Tetragonal AgMnAlF6 from first principles

The starting structure is that of LiZnRhF6 (P42nm), with Zn replaced by Mn, Rh replaced by Al, and Li replaced by Ag.

Method
VASP relaxed the atoms and the lattice in PBE+U, with PBE PAW potentials (F, Al, Mn_pv, Ag), a 520 eV cutoff, Gaussian smearing of 0.05 eV, U = 3.9 eV on Mn d and 5×5×3 k-points along the computed cell's own vectors. r2SCAN was run once at that geometry, with no U, from the same starting spins. The spins are collinear and spin–orbit coupling is left out, so no moment has an orbital part. An atom's moment is the part within a sphere round it, so the atoms' moments needn't add up to the cell's. In a test, such moments on V to Ni lay typically 0.2 to 0.4 μB from measured ordered moments. In a test, a search of spin orders like the one below ended with antiparallel spins for three in four known antiferromagnets, and with parallel ones for seven in eight ferromagnets.

Computing times, on virtual CPUs of a shared server
Method | k-points | Work | Runs | Total CPU time
PBE+U (VASP) | 5×5×3 | 1 cell of 18 atoms, relaxed | 3 | 26 min
r2SCAN (VASP) | 5×5×3 | 1 cell of 18 atoms, fixed geometry | 1 | 22 min
A total includes any relaxation, mostly from another method's geometry, and further runs for band edges, spin states, other properties or references, whose cells and meshes can differ.

The PBE+U formation energy is against the pure elements, each relaxed by the same method but with no U on Mn. It includes the fitted corrections of Wang et al. (2021) that the Materials Project uses: −0.462 eV for each F and −1.668 eV for each Mn. In a test on known compounds, such values lay typically 0.05 eV per atom from measured enthalpies, and over 0.18 in one case of ten. It doesn't show whether the crystal is stable against other compounds.

Structure
The crystal is tetragonal (P42nm). Its 18-atom cell in JSON:
{"lattice_angstrom": [[5.0016, 0.0, 0.0], [0.0, 5.0016, 0.0], [0.0, 0.0, 9.6786]], "species": ["F", "F", "F", "F", "F", "F", "F", "F", "F", "F", "F", "F", "Al", "Al", "Mn", "Mn", "Ag", "Ag"], "fractional": [[0.1666, 0.8334, 0.4798], [0.8334, 0.1666, 0.4798], [0.3334, 0.3334, 0.9798], [0.6666, 0.6666, 0.9798], [0.1978, 0.8022, 0.2062], [0.8022, 0.1978, 0.2062], [0.3022, 0.3022, 0.7062], [0.6978, 0.6978, 0.7062], [0.758, 0.242, 0.8138], [0.242, 0.758, 0.8138], [0.742, 0.742, 0.3138], [0.258, 0.258, 0.3138], [0.5, 0.5, 0.8317], [0.0, 0.0, 0.3317], [0.5, 0.5, 0.1729], [0.0, 0.0, 0.6729], [0.5, 0.5, 0.4958], [0.0, 0.0, 0.9958]]}

Spin moments in μB, in the same order of atoms:
PBE+U: 0.02 0.02 0.02 0.02 0.02 0.02 0.02 0.02 0.02 0.02 0.02 0.02 0.00 0.00 4.69 4.69 0.00 0.00
r2SCAN: 0.02 0.02 0.02 0.02 0.02 0.02 0.02 0.02 0.02 0.02 0.02 0.02 0.00 0.00 4.64 4.64 0.01 0.01

Results
Property | Method and value
Net spin moment of the 18-atom cell | PBE+U gives 10.00 μB, r2SCAN gives 10.00 μB
Formation energy | PBE+U gives −2.958 eV/atom
Volume | PBE+U gives 13.45 Å³ per atom

In PBE+U the state given has parallel spins, and a gap at the computed k-points. Its spins started with sizes of 5 μB on Mn. The crystal was first relaxed from a start with parallel spins, and one other pattern of signs was then tried at that geometry. The first state is the one given. The other had antiparallel spins that cancel, and lay within 1 meV per atom of Mn of it, above or below. So small a difference leaves the true order open. The relaxation kept the symmetry of the atoms and their starting spins. Any distortions of under 0.02 Å were then averaged out.